Crystal record: CsKWF6 (P4/nmm)

CsKWF6 was built from CsKMoF6 (F-43m; itself made from Cs2MoCl6 by substitution) by replacing Mo by W, then rearranging the K and Cs atoms into a pattern of space group P4/nmm.

How was it computed?
We optimised the atoms and lattice with plane-wave LDA in VASP, keeping the symmetry. For comparison we relaxed it with the machine-learned potential PET-MAD-S 1.6.

Computing times, on virtual CPUs of a shared server
Method | k-points | One run
LDA (VASP) | 5×5×4 | 2.6 min on 4 CPUs
PET-MAD-S 1.6 | n/a | under 1 s on 1 CPU
One run is the wall time to compute the 18-atom cell from scratch, at fixed geometry with those k-points, plus any analysis of its bands, orbitals and charges, which differs between methods.

A machine-learned potential finds that this structure, once disturbed, distorts and gains at least 15 meV per atom. The density of states is a broadened average over interpolated bands, and can be 20% or more from the value at the Fermi level itself. The orbitals' densities at the program's own Fermi level add up to more than the LDA density of states. Two such values in three are over 10% too low, and some by half. The k-mesh alone can make changes of about 3% in the density of states, so its trend here is hardly resolved.

Where are the atoms?
The crystal is tetragonal (P4/nmm). Its primitive cell in POSCAR format:
CsKWF6
1.0
-2.994 -2.994 4.2342
-2.994 -2.994 -4.2342
5.8338 -5.8338 0
F K Cs W
12 2 2 2
Direct
0.7318 0.2682 0.5263
0.2318 0.7682 0.9737
0 0 0.7411
0.5 0.5 0.2858
0.7318 0.7318 0.5263
0.2318 0.2318 0.9737
0.2682 0.7318 0.5263
0.7682 0.2318 0.9737
0 0 0.2142
0.5 0.5 0.7589
0.2682 0.2682 0.5263
0.7682 0.7682 0.9737
0 0.5 0.75
0.5 0 0.75
0.5 0 0.25
0 0.5 0.25
0 0 0.975
0.5 0.5 0.525

What is known of its stability?
At 0 K, PET-MAD-S 1.6 finds a vibration that is very soft or unstable.

What does the calculation predict?
Property | Method and value
Formation energy (eV/atom) | LDA gives −2.735, PET-MAD-S 1.6 gives −2.805
Volume per atom (Å³) | LDA gives 16.43, PET-MAD-S 1.6 gives 18.27
Density of states within 0.4 eV of E_F (states/eV per atom) | LDA gives 0.84

It has no band gap in LDA, and the states at the Fermi level are mainly W d.